Relaxed structures: CdZn3O4

One point defect at a time was put into CdZn3O4: Zn vacancy (site 1 of 2); Zn-on-Cd antisite. The perfect cell has 32 atoms. Its lattice was held, and the atoms relaxed.

CdZn3O4 (R-3m), relaxed in r2SCAN:
{"group": "R-3m", "cell": {"a": 3.086, "c": 30.547}, "sites": [["Cd", "3b", 0, 0, 0.5], ["O", "6c", 0, 0, 0.118], ["O", "6c", 0, 0, 0.3729], ["Zn", "3a", 0, 0, 0], ["Zn", "6c", 0, 0, 0.2541]]}

CdZn3O4 (R-3m), relaxed in r2SCAN+rVV10:
{"group": "R-3m", "cell": {"a": 3.075, "c": 30.453}, "sites": [["Cd", "3b", 0, 0, 0.5], ["O", "6c", 0, 0, 0.118], ["O", "6c", 0, 0, 0.3729], ["Zn", "3a", 0, 0, 0], ["Zn", "6c", 0, 0, 0.2541]]}

A neutral Zn vacancy (site 1 of 2) in CdZn3O4 (R-3m), 32-atom cell, spin-polarized, relaxed in r2SCAN:
{"group": "R-3m", "cell": {"a": 6.171, "c": 30.547}, "sites": [["Cd", "3b", 0, 0, 0.5], ["Cd", "9d", 0, 0.5, 0.5], ["O", "6c", 0, 0, 0.1172], ["O", "6c", 0, 0, 0.373], ["O", "18h", 0.0014, 0.5007, 0.1186], ["O", "18h", 0.0211, 0.5105, 0.3754], ["Zn", "6c", 0, 0, 0.253], ["Zn", "9e", 0, 0.5, 0], ["Zn", "18h", 0.0099, 0.5049, 0.7429]]}

A neutral Zn vacancy (site 1 of 2) in CdZn3O4 (R-3m), 32-atom cell, spin-polarized, relaxed in PBEsol:
{"group": "R-3m", "cell": {"a": 6.162, "c": 30.511}, "sites": [["Cd", "3b", 0, 0, 0.5], ["Cd", "9d", 0, 0.5, 0.5], ["O", "6c", 0, 0, 0.1172], ["O", "6c", 0, 0, 0.373], ["O", "18h", 0.0022, 0.5011, 0.1185], ["O", "18h", 0.0206, 0.5103, 0.3754], ["Zn", "6c", 0, 0, 0.253], ["Zn", "9e", 0, 0.5, 0], ["Zn", "18h", 0.0099, 0.5049, 0.7429]]}

A neutral Zn vacancy (site 1 of 2) in CdZn3O4 (R-3m), 32-atom cell, spin-polarized, relaxed in r2SCAN+rVV10:
{"group": "R-3m", "cell": {"a": 6.15, "c": 30.453}, "sites": [["Cd", "3b", 0, 0, 0.5], ["Cd", "9d", 0, 0.5, 0.5], ["O", "6c", 0, 0, 0.1173], ["O", "6c", 0, 0, 0.373], ["O", "18h", 0.0017, 0.5008, 0.1185], ["O", "18h", 0.0204, 0.5102, 0.3752], ["Zn", "6c", 0, 0, 0.253], ["Zn", "9e", 0, 0.5, 0], ["Zn", "18h", 0.0098, 0.5049, 0.7429]]}

A neutral Zn-on-Cd antisite in CdZn3O4 (R-3m), 32-atom cell, relaxed in r2SCAN:
{"group": "R-3m", "cell": {"a": 6.171, "c": 30.547}, "sites": [["Cd", "9e", 0, 0.5, 0], ["O", "6c", 0, 0, 0.1268], ["O", "6c", 0, 0, 0.3827], ["O", "18h", 0.0024, 0.5012, 0.8735], ["O", "18h", 0.0133, 0.5067, 0.6207], ["Zn", "3a", 0, 0, 0], ["Zn", "3b", 0, 0, 0.5], ["Zn", "6c", 0, 0, 0.2465], ["Zn", "9d", 0, 0.5, 0.5], ["Zn", "18h", 0.0021, 0.501, 0.7529]]}

A neutral Zn-on-Cd antisite in CdZn3O4 (R-3m), 32-atom cell, relaxed in PBEsol:
{"group": "R-3m", "cell": {"a": 6.162, "c": 30.511}, "sites": [["Cd", "9e", 0, 0.5, 0], ["O", "6c", 0, 0, 0.1267], ["O", "6c", 0, 0, 0.3829], ["O", "18h", 0.0025, 0.5012, 0.8735], ["O", "18h", 0.0134, 0.5067, 0.6206], ["Zn", "3a", 0, 0, 0], ["Zn", "3b", 0, 0, 0.5], ["Zn", "6c", 0, 0, 0.2467], ["Zn", "9d", 0, 0.5, 0.5], ["Zn", "18h", 0.002, 0.501, 0.753]]}

A neutral Zn-on-Cd antisite in CdZn3O4 (R-3m), 32-atom cell, relaxed in r2SCAN+rVV10:
{"group": "R-3m", "cell": {"a": 6.15, "c": 30.453}, "sites": [["Cd", "9e", 0, 0.5, 0], ["O", "6c", 0, 0, 0.1268], ["O", "6c", 0, 0, 0.3827], ["O", "18h", 0.0023, 0.5011, 0.8735], ["O", "18h", 0.0134, 0.5067, 0.6206], ["Zn", "3a", 0, 0, 0], ["Zn", "3b", 0, 0, 0.5], ["Zn", "6c", 0, 0, 0.2466], ["Zn", "9d", 0, 0.5, 0.5], ["Zn", "18h", 0.002, 0.501, 0.753]]}
